Relaxed structures: Mo4Co2CuNi

In Mo4Co2CuNi, every Cu atom was replaced by Ru, Ag or Pt. Each began in the structure of Mo4Co2CuNi, and the atoms and the lattice relaxed within its symmetry.

Mo4Co2CuNi (Pmm2), relaxed in r2SCAN:
{"group": "Pmm2", "cell": {"a": 2.621, "b": 4.253, "c": 18.521}, "sites": [["Co", "1c", 0.5, 0, 0.1295], ["Co", "1c", 0.5, 0, 0.3818], ["Co", "1c", 0.5, 0, 0.6312], ["Co", "1c", 0.5, 0, 0.8785], ["Cu", "1d", 0.5, 0.5, 0.2082], ["Cu", "1d", 0.5, 0.5, 0.4606], ["Mo", "1a", 0, 0, 0.2513], ["Mo", "1a", 0, 0, 0.5029], ["Mo", "1a", 0, 0, 0.75], ["Mo", "1a", 0, 0, 0.9981], ["Mo", "1b", 0, 0.5, 0.0858], ["Mo", "1b", 0, 0.5, 0.3382], ["Mo", "1b", 0, 0.5, 0.5912], ["Mo", "1b", 0, 0.5, 0.8391], ["Ni", "1d", 0.5, 0.5, 0.7112], ["Ni", "1d", 0.5, 0.5, 0.959]]}

Mo4Co2CuNi (Pmm2), relaxed in PBEsol:
{"group": "Pmm2", "cell": {"a": 2.612, "b": 4.234, "c": 18.404}, "sites": [["Co", "1c", 0.5, 0, 0.1291], ["Co", "1c", 0.5, 0, 0.3813], ["Co", "1c", 0.5, 0, 0.6308], ["Co", "1c", 0.5, 0, 0.8783], ["Cu", "1d", 0.5, 0.5, 0.2085], ["Cu", "1d", 0.5, 0.5, 0.4607], ["Mo", "1a", 0, 0, 0.2512], ["Mo", "1a", 0, 0, 0.5029], ["Mo", "1a", 0, 0, 0.7501], ["Mo", "1a", 0, 0, 0.9983], ["Mo", "1b", 0, 0.5, 0.086], ["Mo", "1b", 0, 0.5, 0.3384], ["Mo", "1b", 0, 0.5, 0.5913], ["Mo", "1b", 0, 0.5, 0.8391], ["Ni", "1d", 0.5, 0.5, 0.7114], ["Ni", "1d", 0.5, 0.5, 0.9593]]}

Mo4Co2NiRu (Pmm2), relaxed in PBEsol:
{"group": "Pmm2", "cell": {"a": 2.668, "b": 4.256, "c": 18.405}, "sites": [["Co", "1c", 0.5, 0, 0.1217], ["Co", "1c", 0.5, 0, 0.3756], ["Co", "1c", 0.5, 0, 0.6318], ["Co", "1c", 0.5, 0, 0.8776], ["Mo", "1a", 0, 0, 0.2501], ["Mo", "1a", 0, 0, 0.5048], ["Mo", "1a", 0, 0, 0.7509], ["Mo", "1a", 0, 0, 0.9964], ["Mo", "1b", 0, 0.5, 0.0855], ["Mo", "1b", 0, 0.5, 0.3404], ["Mo", "1b", 0, 0.5, 0.5947], ["Mo", "1b", 0, 0.5, 0.8401], ["Ni", "1d", 0.5, 0.5, 0.7141], ["Ni", "1d", 0.5, 0.5, 0.9589], ["Ru", "1d", 0.5, 0.5, 0.2097], ["Ru", "1d", 0.5, 0.5, 0.4642]]}

Mo4Co2NiAg (Pmm2), unstable to distortion according to a learned potential, relaxed in PBEsol:
{"group": "Pmm2", "cell": {"a": 2.639, "b": 4.286, "c": 18.896}, "sites": [["Ag", "1d", 0.5, 0.5, 0.2017], ["Ag", "1d", 0.5, 0.5, 0.4627], ["Co", "1c", 0.5, 0, 0.1191], ["Co", "1c", 0.5, 0, 0.3804], ["Co", "1c", 0.5, 0, 0.6367], ["Co", "1c", 0.5, 0, 0.8763], ["Mo", "1a", 0, 0, 0.2568], ["Mo", "1a", 0, 0, 0.5152], ["Mo", "1a", 0, 0, 0.7526], ["Mo", "1a", 0, 0, 0.993], ["Mo", "1b", 0, 0.5, 0.0757], ["Mo", "1b", 0, 0.5, 0.3372], ["Mo", "1b", 0, 0.5, 0.6], ["Mo", "1b", 0, 0.5, 0.8387], ["Ni", "1d", 0.5, 0.5, 0.7155], ["Ni", "1d", 0.5, 0.5, 0.955]]}

Mo4Co2NiPt (Pmm2), relaxed in PBEsol:
{"group": "Pmm2", "cell": {"a": 2.65, "b": 4.273, "c": 18.652}, "sites": [["Co", "1c", 0.5, 0, 0.1211], ["Co", "1c", 0.5, 0, 0.378], ["Co", "1c", 0.5, 0, 0.6341], ["Co", "1c", 0.5, 0, 0.8772], ["Mo", "1a", 0, 0, 0.2528], ["Mo", "1a", 0, 0, 0.5096], ["Mo", "1a", 0, 0, 0.752], ["Mo", "1a", 0, 0, 0.9952], ["Mo", "1b", 0, 0.5, 0.0803], ["Mo", "1b", 0, 0.5, 0.3386], ["Mo", "1b", 0, 0.5, 0.5978], ["Mo", "1b", 0, 0.5, 0.8395], ["Ni", "1d", 0.5, 0.5, 0.7145], ["Ni", "1d", 0.5, 0.5, 0.957], ["Pt", "1d", 0.5, 0.5, 0.2058], ["Pt", "1d", 0.5, 0.5, 0.4632]]}

Mo4Co2NiAg (Pmm2), held on the lattice of Mo4Co2CuNi, relaxed in r2SCAN:
{"group": "Pmm2", "cell": {"a": 2.621, "b": 4.253, "c": 18.521}, "sites": [["Ag", "1d", 0.5, 0.5, 0.2022], ["Ag", "1d", 0.5, 0.5, 0.4629], ["Co", "1c", 0.5, 0, 0.1208], ["Co", "1c", 0.5, 0, 0.3816], ["Co", "1c", 0.5, 0, 0.6361], ["Co", "1c", 0.5, 0, 0.8764], ["Mo", "1a", 0, 0, 0.2557], ["Mo", "1a", 0, 0, 0.5135], ["Mo", "1a", 0, 0, 0.752], ["Mo", "1a", 0, 0, 0.9931], ["Mo", "1b", 0, 0.5, 0.0762], ["Mo", "1b", 0, 0.5, 0.3372], ["Mo", "1b", 0, 0.5, 0.5997], ["Mo", "1b", 0, 0.5, 0.8388], ["Ni", "1d", 0.5, 0.5, 0.7152], ["Ni", "1d", 0.5, 0.5, 0.9551]]}

Mo4Co2NiAg (Pmm2), held on the lattice of Mo4Co2CuNi, relaxed in PBEsol:
{"group": "Pmm2", "cell": {"a": 2.612, "b": 4.234, "c": 18.404}, "sites": [["Ag", "1d", 0.5, 0.5, 0.2027], ["Ag", "1d", 0.5, 0.5, 0.4629], ["Co", "1c", 0.5, 0, 0.121], ["Co", "1c", 0.5, 0, 0.3809], ["Co", "1c", 0.5, 0, 0.6356], ["Co", "1c", 0.5, 0, 0.8763], ["Mo", "1a", 0, 0, 0.2552], ["Mo", "1a", 0, 0, 0.513], ["Mo", "1a", 0, 0, 0.7521], ["Mo", "1a", 0, 0, 0.9935], ["Mo", "1b", 0, 0.5, 0.0767], ["Mo", "1b", 0, 0.5, 0.3374], ["Mo", "1b", 0, 0.5, 0.5995], ["Mo", "1b", 0, 0.5, 0.8389], ["Ni", "1d", 0.5, 0.5, 0.7153], ["Ni", "1d", 0.5, 0.5, 0.9556]]}
